Relaxed structures from a DFT study of interstitial Cr in BaTiO3 (R3m)

They can include metastable forms and reference structures, such as a clean host or a free molecule. Learned potentials proposed many of the starting structures, and made any amorphous part.

A periodic cell (Ba12CrO36Ti12, charge +6), relaxed in r2SCAN:
61
Lattice="-5.6797 6.5584 -4.6628 2.8399 8.198 4.6628 5.6797 6.5584 -4.6628" pbc="T T T"
O 2.847 9.894 -6.973
Ba 0.034 9.835 -6.943
O 1.417 12.333 -6.948
O -0.008 14.76 -6.847
O -2.845 9.892 -6.729
Ti 0.121 13.131 -5.868
Ba 5.638 6.605 -4.655
Ba 2.854 11.524 -4.661
O -2.852 6.571 -4.602
O -1.375 9.005 -4.579
O 1.454 8.967 -4.622
O 0.011 11.42 -4.615
O 1.443 13.876 -4.594
O 2.815 16.354 -4.592
O 4.234 9.037 -4.529
O -4.299 9.073 -4.469
Ba -2.845 11.523 -4.505
O -1.474 13.907 -4.533
Ba -0.011 16.042 -4.493
O 1.289 18.519 -4.336
Ti 0.033 9.796 -3.668
Ti -2.832 5.016 -3.56
Ti 5.649 9.834 -3.605
Ti 2.828 14.835 -3.555
Ti 2.849 4.908 -3.01
Ba 5.701 13.444 -2.918
Ba -0.022 3.278 -2.262
O -1.409 5.788 -2.344
O 1.419 5.81 -2.335
O 4.258 5.787 -2.288
O 0.015 8.209 -2.322
Ba -2.856 8.263 -2.322
Ba 2.867 8.254 -2.285
O -1.515 10.704 -2.251
O 1.526 10.688 -2.294
Ba -0.001 13.115 -2.346
O 4.283 15.639 -2.323
O 2.885 13.135 -2.243
O -1.391 15.637 -2.203
O 1.401 15.595 -2.246
O 4.525 11.099 -1.899
O 6.831 11.102 -1.884
Ti -0.099 6.669 -1.352
Ti 5.666 16.562 -1.368
Ti -2.69 11.569 -1.174
Ti 2.684 11.552 -1.208
Ti 0.023 16.322 -1.162
Cr 5.668 12.118 -0.755
O 5.666 13.851 -0.327
O -1.464 7.445 -0.106
O 1.49 7.469 -0.065
Ba 0.007 9.914 -0.074
Ba 2.89 14.767 -0.051
O 2.852 9.824 0.049
O -0.02 4.857 0.061
O -1.447 12.351 0.084
O 1.436 12.352 0.05
O 4.39 11.942 0.331
Ti 2.87 8.255 1.083
O 1.38 9.108 2.411
O 2.797 6.59 2.479

A periodic cell (Ba12CrO36Ti12, charge +6), relaxed in r2SCAN:
61
Lattice="-5.6797 6.5584 -4.6628 2.8399 8.198 4.6628 5.6797 6.5584 -4.6628" pbc="T T T"
Ba -0.002 13.121 -9.285
Ba 0.026 9.845 -6.952
O 1.442 12.308 -6.997
O -2.823 9.78 -6.938
O -1.397 12.214 -6.912
O 1.413 17.183 -6.919
O 2.848 9.747 -6.812
Ti -0.049 13.194 -5.821
Ba 2.787 11.804 -4.95
O -2.818 6.504 -4.61
Ba 0.013 6.574 -4.598
O -4.277 8.994 -4.595
O -1.348 8.997 -4.586
Ba -2.832 11.44 -4.621
O 0.08 11.387 -4.557
O -1.394 13.862 -4.596
O 4.264 13.941 -4.598
O 1.427 13.956 -4.631
Ba 0.002 16.365 -4.636
O 2.858 16.352 -4.566
O 1.421 18.824 -4.594
O 2.844 6.512 -4.541
O 1.653 9.104 -4.364
O 4.089 9.089 -4.376
Ti 2.811 14.842 -3.55
Ti -0.189 9.866 -3.496
Ti 5.925 9.861 -3.481
Cr 2.92 9.85 -3.331
O 1.635 10.512 -2.364
Ba -0.002 3.282 -2.256
O -1.386 5.761 -2.272
O 5.615 8.145 -2.258
Ba -2.831 8.219 -2.324
O 4.127 10.514 -2.325
O -1.377 10.637 -2.258
Ba 0.018 13.12 -2.337
Ba 5.673 13.1 -2.312
O -1.382 15.554 -2.259
O 1.431 15.552 -2.275
O 1.392 5.67 -2.182
O 0.054 8.155 -2.22
O -2.82 13.041 -2.209
O 2.842 12.973 -2.219
O 4.264 15.552 -2.23
Ba 2.736 7.687 -2.054
Ti 5.669 16.283 -1.297
Ti 0.005 16.356 -1.296
Ti -0.076 6.58 -1.156
Ti -2.804 11.569 -1.141
Ti 2.828 11.653 -0.939
Ba -0.001 9.819 0.037
O -0.076 4.822 0.134
O 2.841 9.744 0.068
O -1.405 12.278 0.064
O 1.417 12.258 0.08
O 4.265 12.252 0.085
O 1.449 7.331 0.16
Ti -0.076 13.2 1.09
Ti 2.816 8.223 1.158
Ti 5.77 13.042 1.151
O 1.439 8.996 2.435

A periodic cell (Ba26CrO78Ti26, charge +5, atomic moments summing to 0.9 μB), relaxed in r2SCAN:
131
Lattice="-2.8399 11.4772 -4.6628 -8.5196 -1.6396 -9.3255 -5.6797 6.5584 9.3255" pbc="T T T"
Ba -11.356 9.869 -13.903
O -9.929 4.145 -11.525
O -9.94 9.071 -11.541
Ti -11.341 9.872 -10.568
Ba -8.535 8.23 -9.294
O -8.529 3.274 -9.201
O -9.962 5.793 -9.201
O -11.333 8.223 -9.212
O -12.769 10.713 -9.194
O -9.876 10.715 -9.203
O -7.05 10.682 -9.23
O -14.235 13.117 -9.208
Ti -8.519 1.654 -8.248
Ti -11.292 6.654 -8.232
Ti -8.606 11.571 -8.154
Ba -8.506 4.955 -6.975
Ba -11.336 9.876 -6.96
O -8.518 0.01 -6.87
O -9.996 2.48 -6.888
O -7.078 2.501 -6.87
O -11.415 4.878 -6.851
O -5.702 4.915 -6.869
O -9.928 7.403 -6.894
O -7.128 7.403 -6.891
O -12.801 7.494 -6.881
O -8.507 9.822 -6.884
Ba -5.684 9.84 -6.941
O -12.741 12.342 -6.884
O -9.915 12.338 -6.894
Ti -5.698 3.306 -5.898
Ti -8.514 8.242 -5.894
Ti -11.405 13.174 -5.875
Ti -11.153 3.352 -5.786
Ba -5.666 6.589 -4.654
Ba -8.493 1.668 -4.63
O -9.982 4.116 -4.562
Ba -11.351 6.624 -4.636
O -9.975 9.048 -4.561
O -7.073 9.051 -4.573
Ba -14.198 11.528 -4.612
Ba -8.522 11.476 -4.643
O -12.785 13.968 -4.563
O -5.659 1.634 -4.54
O -7.145 4.133 -4.54
O -4.221 4.142 -4.541
O -8.528 6.531 -4.545
O -12.784 9.053 -4.548
O -4.267 9.073 -4.538
O -11.354 11.473 -4.55
O -5.676 11.476 -4.547
O -15.598 13.994 -4.536
O -9.927 13.978 -4.521
Ti -11.357 9.886 -3.57
Ti -5.678 9.878 -3.581
Ti -14.207 14.793 -3.564
Ti -8.43 5.007 -3.498
Ti -2.835 4.964 -3.549
Ba -11.356 3.295 -2.267
Ba -5.676 3.331 -2.329
O -12.78 5.737 -2.261
Ba -8.509 8.231 -2.334
Ba -2.829 8.244 -2.296
Ba -14.193 8.288 -2.285
Ba -11.375 13.124 -2.278
Ba -5.669 13.124 -2.279
O -4.209 0.866 -2.202
O -8.518 3.266 -2.205
O -2.831 3.269 -2.195
O -9.973 5.77 -2.206
O -7.105 5.76 -2.24
O -4.3 5.77 -2.212
O -11.367 8.179 -2.215
O -5.684 8.188 -2.246
O -12.802 10.709 -2.215
O -9.924 10.686 -2.241
O -7.136 10.691 -2.229
O -4.231 10.714 -2.209
O -14.199 13.125 -2.212
O -8.523 13.133 -2.184
O -12.73 15.599 -2.229
Ti -5.642 6.633 -1.268
Ti -8.54 11.445 -1.259
Ti -2.884 1.711 -1.186
Ti -11.264 6.645 -1.168
Ti -14.207 11.518 -1.238
Ba -8.517 4.972 0.039
Ba -2.826 4.989 0.036
O -4.226 7.463 0.04
Ba -11.394 9.877 0.02
Ba -5.666 9.921 -0.019
O -4.251 2.498 0.127
O -1.404 2.484 0.108
O -11.358 4.914 0.119
O -12.818 7.405 0.099
O -9.961 7.41 0.094
O -7.182 7.467 0.059
O -8.559 9.848 0.085
O -12.784 12.345 0.121
O -10.017 12.258 0.146
O -11.327 14.748 0.113
O -5.683 4.901 0.183
O -7.02 12.264 0.162
Ba -8.524 14.277 0.384
Ti -5.687 3.235 1.045
Ti -8.553 8.306 1.097
Ti -11.438 13.11 1.131
Ti -5.608 13.12 1.127
Ba -5.682 7.035 2.056
Ba -11.395 6.614 2.354
O -9.966 9.046 2.424
O -7.11 9.127 2.415
Ba -8.535 11.46 2.416
O -8.522 16.403 2.416
O -8.48 6.515 2.465
O -5.659 11.527 2.471
O -9.916 13.967 2.524
O -7.12 13.973 2.529
O -6.92 4.202 2.599
O -4.438 4.202 2.61
Ti -8.732 4.996 3.538
Ti -5.66 9.975 3.467
Ti -8.519 14.789 3.523
Cr -5.682 4.95 3.624
O -6.934 5.637 4.646
O -4.433 5.64 4.654
Ba -8.525 8.267 4.684
O -5.685 8.116 4.784
O -7.108 10.702 4.786
O -8.517 13.128 4.816
Ti -5.67 6.753 6.063
O -7.101 7.385 7.073

A periodic cell (Ba12CrO36Ti12, charge +5, atomic moments summing to 0.9 μB), relaxed in r2SCAN:
61
Lattice="-5.6797 6.5584 -4.6628 2.8399 8.198 4.6628 5.6797 6.5584 -4.6628" pbc="T T T"
O -0.864 12.255 -7.04
O -2.911 9.773 -6.881
Cr 0.707 11.449 -6.875
O 2.668 9.952 -6.802
O 1.74 12.734 -6.81
Ti 2.731 8.282 -5.872
Ti -0.001 13.566 -5.678
O 0.373 11.258 -5.163
Ba -2.749 11.433 -4.675
O -2.886 6.511 -4.593
O 2.872 6.492 -4.576
O 1.439 8.896 -4.595
O -4.295 9.002 -4.581
O 4.297 9.065 -4.604
Ba 2.99 11.479 -4.586
O -1.43 13.894 -4.632
O 4.249 13.914 -4.635
O 2.84 16.293 -4.615
O 1.367 18.791 -4.591
O -1.34 9.067 -4.515
O 1.386 13.942 -4.524
O 3.99 19.133 -3.835
Ti 5.688 9.839 -3.607
Ti 2.95 14.656 -3.609
Ti -2.555 5.049 -3.502
Ti 0.066 9.644 -3.452
Ba 2.86 8.208 -2.351
O 1.445 10.688 -2.35
Ba 0.005 3.286 -2.333
O -1.285 5.745 -2.335
O 0.065 8.219 -2.278
Ba -2.719 8.351 -2.342
O -4.236 10.698 -2.323
O 4.25 10.704 -2.268
Ba -0.024 13.107 -2.297
O 2.849 13.089 -2.278
Ba 5.687 13.133 -2.333
O 4.287 15.54 -2.289
Ba 2.453 17.419 -2.325
O 1.531 5.775 -2.236
O 5.677 8.346 -2.223
O -1.403 10.768 -2.218
O -2.847 13.103 -2.2
O 1.228 15.439 -2.188
Ti -2.972 11.467 -1.3
Ti 2.836 11.458 -1.319
Ti 0.185 6.489 -1.155
Ti -0.18 16.313 -1.218
O 0.076 4.934 0.012
O 1.422 7.38 0.046
O 2.823 9.79 0.042
Ba -0.04 9.879 0.004
Ba 5.619 9.933 0.041
O 1.334 12.275 0.042
Ba 2.881 14.717 -0.026
O 4.238 12.314 0.072
Ti 5.613 13.065 1
Ti 2.699 8.312 1.157
O 1.377 9.083 2.32
O 4.187 9.01 2.369
Ba 2.742 8.282 4.557

A periodic cell (Ba12CrO36Ti12, charge +5, atomic moments summing to 0.9 μB), relaxed in r2SCAN:
61
Lattice="-5.6797 6.5584 -4.6628 2.8399 8.198 4.6628 5.6797 6.5584 -4.6628" pbc="T T T"
O -1.267 12.407 -7.061
O 0.105 14.859 -7.077
Ba 0.013 9.811 -6.97
O 2.642 9.837 -6.984
O 1.469 12.363 -6.974
O -2.581 10.062 -6.703
Ti 0.109 13.056 -5.801
O -2.894 6.641 -4.656
Ba 2.821 11.439 -4.673
O 0.062 11.535 -4.707
O 4.276 13.85 -4.65
O 2.735 6.512 -4.63
O -1.379 9.004 -4.552
O 1.38 8.978 -4.614
O 4.269 9.049 -4.584
O 1.431 13.953 -4.626
O 2.832 16.337 -4.585
Ba -2.557 11.586 -4.359
Ti 3.175 5.089 -3.562
Ti -0.005 9.659 -3.536
Ti 5.557 9.796 -3.452
Ti 2.73 14.815 -3.518
Ba 5.683 13.093 -2.387
O -1.353 5.74 -2.319
Ba -2.865 8.23 -2.331
O 0.052 8.16 -2.307
Ba 2.885 8.236 -2.318
O 1.407 10.643 -2.346
O -4.195 10.717 -2.33
O 4.315 10.702 -2.341
Ba -0.016 13.115 -2.33
O 4.183 15.526 -2.267
O 1.41 15.585 -2.319
O -1.371 15.656 -2.33
O -1.399 10.664 -2.211
O 2.865 13.039 -2.208
O -2.795 13.131 -2.238
O 1.77 5.851 -1.999
Cr 1.529 4.185 -1.764
Ti 2.599 11.427 -1.281
Ti -2.844 11.479 -1.254
Ti -0.169 6.612 -1.17
Ti -0.01 16.247 -1.19
Ti 5.49 16.261 -1.207
O 1.457 2.777 -0.42
O 0.27 4.8 -0.404
O 4.268 7.426 0.005
Ba -0.091 9.783 -0.02
O 2.821 9.82 -0.012
Ba 5.635 9.87 -0.007
O 1.347 12.259 -0.025
O 7.056 12.294 0.009
Ba 2.778 14.638 0.04
O 1.445 7.387 0.105
O -1.45 12.359 0.075
Ti 2.844 8.154 1.02
O 4.238 12.3 1.068
Ti -0.155 13.058 1.152
Ba 2.221 11.126 2.201
O 1.221 8.921 2.432
Ba 2.873 8.276 4.582

A periodic cell (Ba12CrO36Ti12, charge +2, atomic moments summing to 3.5 μB), relaxed in r2SCAN:
61
Lattice="-5.6797 6.5584 -4.6628 2.8399 8.198 4.6628 5.6797 6.5584 -4.6628" pbc="T T T"
O -2.767 9.807 -6.907
Ba 0.029 9.852 -6.942
O 1.394 17.21 -6.912
O 2.861 9.876 -6.833
O 1.327 12.344 -6.848
Ti -0.083 13.098 -5.891
Ba -5.653 6.567 -4.661
Ba 0.026 16.371 -4.656
Ba 0.016 6.524 -4.609
O 2.85 6.577 -4.591
O 4.243 9.065 -4.599
O -0.128 11.481 -4.552
O 1.418 18.898 -4.58
O -2.829 6.534 -4.537
O -1.448 9.001 -4.534
O 1.329 9.072 -4.524
O 1.378 14.041 -4.518
O 4.18 13.977 -4.53
O 2.819 16.425 -4.549
Ba 2.424 11.705 -4.351
Ti -0.063 9.778 -3.523
Ti 2.845 14.824 -3.538
Ti 5.754 9.779 -3.441
O 4.237 5.777 -2.265
Ba -2.852 8.149 -2.265
Ba 2.816 8.235 -2.335
O 5.63 8.218 -2.264
O -2.864 13.089 -2.252
Ba -0.059 13.135 -2.269
Ba 5.643 13.089 -2.325
O -1.45 5.699 -2.165
O 1.366 5.756 -2.24
O -0.046 8.174 -2.221
O -1.49 10.659 -2.21
O 1.382 10.689 -2.177
O 4.186 10.686 -2.244
O 2.8 13.111 -2.171
O -1.348 15.534 -2.237
O 1.432 15.598 -2.185
O 4.279 15.617 -2.217
Ti 0.071 6.578 -1.194
Ti -2.819 11.471 -1.21
Ti 2.836 11.464 -1.213
Ti 0.084 16.349 -1.187
Ti 5.703 16.293 -1.198
Cr -1.414 4.091 -1.054
Ba 2.81 4.881 0.011
Ba 0.004 9.836 0.044
O 1.364 2.479 0.105
O -0.062 4.906 0.076
O 1.4 7.355 0.079
O 4.195 7.371 0.071
O 2.839 9.752 0.061
O -1.401 12.31 0.103
O 4.342 12.32 0.064
O 1.403 12.301 0.152
Ti 2.844 8.119 1.097
Ti 0.014 13.097 1.1
Ti 5.758 13.111 1.09
Ba 3.205 11.255 2.083
O 1.39 9.033 2.414

A periodic cell (Ba12CrO36Ti12, charge +6), relaxed in HSE06:
61
Lattice="-5.6797 6.5584 -4.6628 2.8399 8.198 4.6628 5.6797 6.5584 -4.6628" pbc="T T T"
O 1.543 12.294 -6.923
O 1.408 17.113 -6.887
O -1.31 11.669 -6.7
Ti 2.878 8.464 -5.856
Ti 0.374 12.941 -5.743
O 1.426 9.029 -4.678
O 1.363 13.974 -4.7
O 1.411 18.731 -4.652
O -2.774 6.594 -4.626
Ba 0.039 6.643 -4.617
O -1.376 9.084 -4.632
O 4.185 9.126 -4.626
O 0.068 11.49 -4.578
Ba 2.95 11.564 -4.649
O 4.245 13.967 -4.647
O 2.886 16.34 -4.576
Ba -2.963 11.275 -4.48
O 3.283 6.502 -3.876
Ti 5.635 9.94 -3.666
Ti -0.151 9.856 -3.611
Ti 2.977 14.902 -3.47
O 5.132 7.594 -2.375
Ba -2.821 8.203 -2.374
Ba 2.575 8.849 -2.362
Ba -0.042 13.09 -2.36
Ba 2.988 17.902 -2.38
O -2.78 3.287 -2.276
Ba 0.007 3.314 -2.346
O 0.01 8.264 -2.283
O -1.44 10.631 -2.317
O -2.87 12.984 -2.276
Ba 5.679 13.133 -2.331
O 2.859 13.208 -2.293
O -1.345 15.485 -2.307
O 1.411 15.587 -2.303
O 4.296 15.556 -2.288
O -1.167 5.817 -2.234
O 4.23 10.778 -2.222
O 1.441 10.906 -2.207
Cr 3.613 6.506 -2.093
O 1.97 6.064 -1.948
Ti -2.898 11.428 -1.312
Ti 2.822 11.727 -1.281
Ti 0.008 16.236 -1.345
Ti -0.109 6.786 -1.125
O 3.857 7.058 -0.485
Ba 5.595 9.691 -0.096
Ba -2.746 14.733 -0.064
Ba -0.003 9.967 -0.028
O 1.26 2.445 0.139
O 0.036 4.909 0.079
O -1.302 12.363 0.073
O 1.471 12.4 0.079
O 4.273 12.442 0.057
O 1.311 7.491 0.17
O 2.844 9.763 0.18
Ti 5.736 12.705 1.024
Ti 0.045 13.162 0.979
Ti 2.569 8.317 1.206
O 5.577 11.377 2.305
O 1.414 9.029 2.479

A periodic cell (Ba12CrO36Ti12, charge +5, net moment 1 μB), relaxed in HSE06:
61
Lattice="-5.6797 6.5584 -4.6628 2.8399 8.198 4.6628 5.6797 6.5584 -4.6628" pbc="T T T"
Ba 0.05 13.084 -9.253
O 2.785 9.841 -6.937
O 1.208 12.319 -6.889
Ba -0.018 9.855 -6.842
Ti -2.83 8.138 -5.577
Ti 0.169 13.096 -5.596
O 4.233 8.955 -4.731
O -2.867 6.6 -4.63
O -1.471 8.984 -4.638
Ba 2.872 11.432 -4.63
O 1.434 13.907 -4.645
Ba 0.055 16.344 -4.593
O 2.834 16.408 -4.581
O 1.451 18.826 -4.552
O -4.257 8.915 -4.517
O 1.389 9.005 -4.546
O 0.041 11.456 -4.545
O -1.356 13.944 -4.515
Ba -2.496 11.33 -4.049
Ti 5.832 9.673 -3.369
Ti 0.239 9.79 -3.434
Ti 2.857 14.784 -3.255
O 1.06 5.764 -2.8
O 4.251 10.709 -2.404
Ba 5.779 13.075 -2.436
O -0.055 8.217 -2.277
O 5.629 8.223 -2.287
Ba 2.94 8.253 -2.343
O 1.448 10.637 -2.299
O 7.015 10.601 -2.308
O 2.824 13.168 -2.318
O 1.388 15.624 -2.314
O 4.2 15.57 -2.318
O -1.56 5.777 -2.233
Ba -2.886 8.187 -2.223
Ba 0.099 13.087 -2.186
O 2.443 3.683 -2.056
O 3.58 5.75 -2.106
O -1.4 10.668 -2.05
Cr 1.873 5.342 -1.51
Ti -0.295 6.718 -1.211
Ti 3.014 11.338 -1.217
Ti 5.848 16.361 -1.188
Ti -2.668 11.362 -0.883
O 1.609 6.901 -0.504
O 0.434 4.851 -0.44
O 2.883 9.866 -0.086
O 4.336 12.231 -0.091
O 5.721 14.691 -0.072
Ba 2.75 14.809 -0.112
Ba 0.088 9.825 0.047
O -1.343 7.353 0.073
O -1.449 12.294 0.135
O 1.322 12.349 0.152
Ti 5.722 13.088 0.812
Ti 0.056 12.989 1.244
Ti 3.114 8.139 1.313
O 1.348 9.009 2.295
Ba 2.748 11.329 2.264
O 2.842 6.668 2.372
O 4.253 9.051 2.37

A periodic cell (Ba12CrO36Ti12, charge +4, net moment 2 μB), relaxed in HSE06:
61
Lattice="-5.6797 6.5584 -4.6628 2.8399 8.198 4.6628 5.6797 6.5584 -4.6628" pbc="T T T"
O -1.419 12.228 -6.96
O -2.834 9.744 -6.882
O 2.853 9.833 -6.903
O 1.407 12.26 -6.935
O -0.011 14.622 -6.834
Ti 0.051 13.058 -5.94
O 4.24 13.971 -4.665
O -1.383 9.004 -4.572
O 1.407 9.031 -4.594
O -0.004 11.405 -4.588
Ba 2.843 11.496 -4.646
O 1.47 13.851 -4.563
O 2.792 16.307 -4.555
O -2.845 6.477 -4.521
O 2.854 6.486 -4.535
O -4.266 9.036 -4.543
O 4.286 9.068 -4.533
O -1.497 13.863 -4.531
Ba -0.021 15.884 -4.344
Ti 0.005 9.821 -3.674
Ti 5.714 9.866 -3.681
Ti 2.836 14.785 -3.595
Ti -2.845 5.015 -3.52
Ti 2.788 5.132 -3.373
Ba 5.677 13.552 -2.639
Ba 2.824 18.006 -2.354
O -1.405 5.749 -2.283
O 1.412 5.728 -2.295
O 0.006 8.143 -2.265
Ba -2.862 8.236 -2.324
Ba 2.857 8.262 -2.312
O -1.471 10.67 -2.254
Ba 0 13.087 -2.313
O 4.294 15.643 -2.27
O 1.515 10.675 -2.231
O -2.891 13.059 -2.215
O 2.9 13.054 -2.227
O 1.411 15.53 -2.219
O -1.378 15.559 -2.172
O 4.466 10.749 -2.065
O 6.986 10.701 -2.135
Ti -0.083 6.636 -1.298
Ti 5.675 16.513 -1.281
Ti -2.669 11.549 -1.234
Ti 2.677 11.589 -1.17
Ti 0.01 16.433 -1.23
Cr 5.692 11.495 -1.055
Ba -0.013 0.039 -0.028
Ba 2.846 4.939 0.016
O 1.452 7.431 0.026
Ba 0.007 9.897 -0.039
O 4.38 12.225 0.027
O 6.921 12.161 -0.037
Ba 2.852 14.799 -0.045
O 0.009 4.888 0.097
O 2.893 9.771 0.108
O -1.456 12.279 0.054
O 1.439 12.3 0.057
Ti 2.815 8.21 1.048
Ba 2.856 11.461 2.314
O 1.391 9.093 2.424

A periodic cell (Ba12CrO36Ti12, charge +3, net moment 3 μB), relaxed in HSE06:
61
Lattice="-5.6797 6.5584 -4.6628 2.8399 8.198 4.6628 5.6797 6.5584 -4.6628" pbc="T T T"
O 1.407 17.205 -6.974
O -2.749 9.797 -6.946
O 1.326 12.352 -6.872
O 2.934 9.898 -6.821
Ti -0.076 13.055 -5.963
O 4.27 9.128 -4.683
Ba -2.834 11.431 -4.706
Ba 0.059 16.361 -4.71
O -2.788 6.519 -4.564
O 2.886 6.589 -4.632
O -1.433 9.002 -4.577
O -0.11 11.48 -4.598
O 2.835 16.417 -4.581
O 1.429 18.905 -4.609
O 1.32 9.087 -4.54
O 4.185 13.991 -4.548
O 1.412 14.05 -4.541
Ba 2.403 11.742 -4.372
Ti -0.051 9.768 -3.602
Ti 2.871 14.84 -3.624
Ti 5.844 9.732 -3.448
Ba 2.853 8.251 -2.396
Ba 5.659 13.061 -2.389
O 1.375 5.777 -2.262
O 4.261 5.774 -2.301
Ba -2.81 8.127 -2.306
O -0.037 8.153 -2.263
O 5.639 8.217 -2.325
O 4.19 10.688 -2.251
O -2.832 13.056 -2.273
Ba -0.022 13.134 -2.326
O -1.33 15.53 -2.28
O 4.313 15.634 -2.254
Ba 2.905 18.038 -2.335
O -1.484 10.659 -2.235
O 1.412 10.687 -2.211
O 2.827 13.082 -2.189
O 1.446 15.603 -2.204
O -1.433 5.632 -2.146
Ti -2.774 11.478 -1.286
Ti 2.857 11.462 -1.284
Ti 5.731 16.216 -1.255
Ti 0.133 16.344 -1.258
Ti 0.156 6.615 -1.244
Cr -1.408 4.089 -1.091
Ba -2.773 14.749 -0.055
O -0.1 4.853 -0.009
O 1.407 7.327 0.038
O 4.201 7.371 0.039
Ba 0.037 9.831 -0.018
Ba 2.894 14.71 -0.007
O 1.38 2.471 0.088
O 2.854 9.722 0.059
O -1.361 12.299 0.076
O 1.418 12.3 0.134
O 4.378 12.326 0.055
Ti 2.902 8.124 1.029
Ti 0.047 13.092 1.006
Ti 5.793 13.075 1.022
Ba 3.247 11.244 2.037
O 1.393 9.017 2.388

A periodic cell (Ba12CrO36Ti12, charge +2, net moment 4 μB), relaxed in HSE06:
61
Lattice="-5.6797 6.5584 -4.6628 2.8399 8.198 4.6628 5.6797 6.5584 -4.6628" pbc="T T T"
O -2.861 9.793 -6.902
Ba -0.057 9.856 -6.949
O -1.325 12.268 -6.871
O 0.069 14.703 -6.881
O 2.802 9.812 -6.82
O 1.44 12.322 -6.826
Ti 0.098 13.069 -5.895
Ba -2.797 11.478 -4.684
O 2.834 6.455 -4.572
Ba 0 6.562 -4.646
O 4.353 9.052 -4.57
Ba 2.861 11.442 -4.633
O -2.865 6.584 -4.531
O -1.378 9.037 -4.541
O 1.405 9.022 -4.488
O 0.025 11.435 -4.519
O 1.393 13.92 -4.517
O 4.146 14.001 -4.499
O 2.706 16.381 -4.533
Ti 0.027 9.811 -3.599
Ti 5.76 9.848 -3.622
Ti 2.76 14.704 -3.569
Ba 3.217 7.969 -2.59
Ba 5.654 13.173 -2.361
Ba -2.806 8.218 -2.302
O 7.076 10.704 -2.255
Ba -0.005 13.059 -2.277
O -1.384 5.791 -2.205
O 1.377 5.751 -2.233
O 0.022 8.218 -2.153
O -1.537 10.718 -2.159
O 4.195 10.693 -2.222
O 2.792 13.077 -2.203
O -1.439 15.574 -2.233
O 1.335 15.582 -2.189
O 4.235 15.617 -2.163
O 1.402 10.626 -2.14
Ti -2.941 11.47 -1.276
Ti 0.007 16.389 -1.258
Ti 0.028 6.447 -1.241
Ti 2.914 11.502 -1.236
Ti 5.668 16.388 -1.246
Cr 1.433 9.004 -1.044
Ba 5.655 9.794 -0.013
Ba -2.815 14.735 -0.008
O 1.408 2.518 0.1
O 0.013 4.931 0.082
O 1.428 7.42 0.087
O 4.201 7.395 0.145
O 2.795 9.798 0.098
O 4.244 12.273 0.092
O 7.021 12.29 0.086
O -1.452 12.416 0.166
O 1.323 12.355 0.16
Ba -0.45 10.091 0.305
Ti 5.668 13.028 1.043
Ti -0.001 13.199 1.088
Ti 2.93 8.124 1.189
Ba 2.79 11.437 2.313
O 2.783 6.572 2.416
O 1.331 9.054 2.454

A periodic cell (Ba12CrO36Ti12, charge +6), relaxed in HSE06:
61
Lattice="-5.6797 6.5584 -4.6628 2.8399 8.198 4.6628 5.6797 6.5584 -4.6628" pbc="T T T"
O 1.54 12.286 -6.949
O 1.406 17.12 -6.878
O -1.341 11.703 -6.623
Ti 2.879 8.473 -5.876
Ti 0.404 12.911 -5.746
Ba -0.039 16.243 -4.766
O 1.444 9.025 -4.723
O -1.391 9.071 -4.653
Ba 2.971 11.567 -4.653
O 1.414 13.944 -4.701
O -2.793 6.594 -4.644
Ba 0.082 6.631 -4.648
O 4.197 9.092 -4.62
O 0.071 11.486 -4.569
O 2.906 16.319 -4.578
O 1.408 18.726 -4.613
Ba -2.981 11.291 -4.474
O 3.209 6.451 -3.86
Ti -0.182 9.862 -3.602
Ti 5.638 9.956 -3.648
Ti 3.057 14.859 -3.51
Ba -2.812 8.206 -2.374
Ba 2.577 8.854 -2.41
Ba -0.028 13.091 -2.364
Ba 2.97 17.901 -2.392
O -2.764 3.298 -2.293
Ba 0.017 3.343 -2.329
O -1.204 5.816 -2.267
O 0.013 8.255 -2.324
O -1.423 10.614 -2.335
Ba 5.725 13.137 -2.321
O 2.886 13.203 -2.302
O -1.372 15.472 -2.345
O 1.4 15.588 -2.295
O 4.323 15.553 -2.3
O 5.083 7.592 -2.184
O 4.243 10.77 -2.236
O 1.449 10.907 -2.216
O -2.863 12.961 -2.22
Cr 3.56 6.522 -2.079
O 1.786 6.014 -1.985
Ti -2.896 11.442 -1.278
Ti 2.839 11.717 -1.283
Ti 0.056 16.248 -1.332
Ti -0.044 6.719 -1.245
O 3.539 7.212 -0.34
O -1.334 7.412 0.023
Ba 0.021 9.963 -0.04
O 4.275 12.407 0.037
Ba -2.78 14.757 -0.041
O 0.022 4.9 0.071
O -1.307 12.345 0.061
O 1.47 12.416 0.06
O 1.247 2.432 0.178
O 1.345 7.487 0.156
O 2.84 9.853 0.167
Ti 5.698 12.711 1.041
Ti 0.043 13.157 0.959
Ti 2.738 8.42 1.212
O 5.569 11.36 2.329
O 1.443 9.023 2.432
